Relaxed structures: La2Sc2HfZrPt4

Shear strain was applied to La2Sc2HfZrPt4 between [100] and [001]. The strain is the decrease of the right angle between them, in hundredths of a radian. Indices refer to the conventional cell of the ordered crystal (C222). On the tetragonal axes of the simpler crystal in which Zr and Hf aren't told apart, [001] is of the type <110> and [100] is of the type <110>. Only the atoms relaxed in the strained cells.

La2Sc2HfZrPt4 (C222), +2.25% shear strain between [100] and [001], relaxed in r2SCAN:
{"group": "C2", "cell": {"a": 6.476, "b": 10.979, "c": 6.477, "beta": 91.29}, "sites": [["Hf", "2b", 0, 0.5009, 0.5], ["La", "4c", 0.2499, 0.7501, 0.7484], ["Pt", "4c", 0.2481, 0.6287, 0.2521], ["Pt", "4c", 0.2485, 0.371, 0.7481], ["Sc", "2a", 0, 0.4991, 0], ["Sc", "2b", 0, 0.9992, 0.5], ["Zr", "2a", 0, 0.0011, 0]]}

La2Sc2HfZrPt4 (C222), +2.25% shear strain between [100] and [001], relaxed in PBEsol:
{"group": "C2", "cell": {"a": 6.422, "b": 10.854, "c": 6.426, "beta": 91.29}, "sites": [["Hf", "2b", 0, 0.5012, 0.5], ["La", "4c", 0.2499, 0.7501, 0.7488], ["Pt", "4c", 0.2485, 0.6288, 0.2517], ["Pt", "4c", 0.2489, 0.371, 0.7485], ["Sc", "2a", 0, 0.4988, 0], ["Sc", "2b", 0, 0.9989, 0.5], ["Zr", "2a", 0, 0.0014, 0]]}

La2Sc2HfZrPt4 (C222), +2.25% shear strain between [100] and [001], relaxed in HSE06:
{"group": "C2", "cell": {"a": 6.493, "b": 10.918, "c": 6.495, "beta": 91.29}, "sites": [["Hf", "2b", 0, 0.5007, 0.5], ["La", "4c", 0.2499, 0.7502, 0.7487], ["Pt", "4c", 0.2486, 0.6288, 0.2516], ["Pt", "4c", 0.249, 0.3709, 0.7487], ["Sc", "2a", 0, 0.4992, 0], ["Sc", "2b", 0, 0.9994, 0.5], ["Zr", "2a", 0, 0.0009, 0]]}

La2Sc2HfZrPt4 (C222), +4.5% shear strain between [100] and [001], relaxed in r2SCAN:
{"group": "C2", "cell": {"a": 6.477, "b": 10.979, "c": 6.479, "beta": 92.58}, "sites": [["Hf", "2b", 0, 0.5019, 0.5], ["La", "4c", 0.2499, 0.7503, 0.7485], ["Pt", "4c", 0.248, 0.6286, 0.2523], ["Pt", "4c", 0.2486, 0.3708, 0.7482], ["Sc", "2a", 0, 0.4982, 0], ["Sc", "2b", 0, 0.9984, 0.5], ["Zr", "2a", 0, 0.0021, 0]]}

La2Sc2HfZrPt4 (C222), +4.5% shear strain between [100] and [001], relaxed in PBEsol:
{"group": "C2", "cell": {"a": 6.423, "b": 10.854, "c": 6.427, "beta": 92.58}, "sites": [["Hf", "2b", 0, 0.5025, 0.5], ["La", "4c", 0.2499, 0.7502, 0.7488], ["Pt", "4c", 0.2484, 0.6287, 0.2518], ["Pt", "4c", 0.249, 0.3708, 0.7486], ["Sc", "2a", 0, 0.4976, 0], ["Sc", "2b", 0, 0.9978, 0.5], ["Zr", "2a", 0, 0.0028, 0]]}

La2Sc2HfZrPt4 (C222), +4.5% shear strain between [100] and [001], relaxed in HSE06:
{"group": "C2", "cell": {"a": 6.494, "b": 10.918, "c": 6.496, "beta": 92.58}, "sites": [["Hf", "2b", 0, 0.5015, 0.5], ["La", "4c", 0.2498, 0.7504, 0.7487], ["Pt", "4c", 0.2484, 0.6287, 0.2517], ["Pt", "4c", 0.2491, 0.3706, 0.7488], ["Sc", "2a", 0, 0.4984, 0], ["Sc", "2b", 0, 0.9987, 0.5], ["Zr", "2a", 0, 0.0018, 0]]}

La2Sc2HfZrPt4 (C222), +6.75% shear strain between [100] and [001], relaxed in r2SCAN:
{"group": "C2", "cell": {"a": 6.479, "b": 10.979, "c": 6.481, "beta": 93.87}, "sites": [["Hf", "2b", 0, 0.5028, 0.5], ["La", "4c", 0.2499, 0.7505, 0.7485], ["Pt", "4c", 0.2478, 0.6286, 0.2524], ["Pt", "4c", 0.2487, 0.3705, 0.7483], ["Sc", "2a", 0, 0.4973, 0], ["Sc", "2b", 0, 0.9975, 0.5], ["Zr", "2a", 0, 0.0032, 0]]}

La2Sc2HfZrPt4 (C222), +6.75% shear strain between [100] and [001], relaxed in PBEsol:
{"group": "C2", "cell": {"a": 6.425, "b": 10.854, "c": 6.429, "beta": 93.87}, "sites": [["Hf", "2b", 0, 0.5037, 0.5], ["La", "4c", 0.2498, 0.7504, 0.7488], ["Pt", "4c", 0.2482, 0.6286, 0.2519], ["Pt", "4c", 0.2491, 0.3705, 0.7487], ["Sc", "2a", 0, 0.4964, 0], ["Sc", "2b", 0, 0.9966, 0.5], ["Zr", "2a", 0, 0.0043, 0]]}

La2Sc2HfZrPt4 (C222), +6.75% shear strain between [100] and [001], relaxed in HSE06:
{"group": "C2", "cell": {"a": 6.496, "b": 10.918, "c": 6.498, "beta": 93.87}, "sites": [["Hf", "2b", 0, 0.5023, 0.5], ["La", "4c", 0.2499, 0.7507, 0.7487], ["Pt", "4c", 0.2482, 0.6287, 0.2518], ["Pt", "4c", 0.2492, 0.3704, 0.7489], ["Sc", "2a", 0, 0.4977, 0], ["Sc", "2b", 0, 0.998, 0.5], ["Zr", "2a", 0, 0.0026, 0]]}
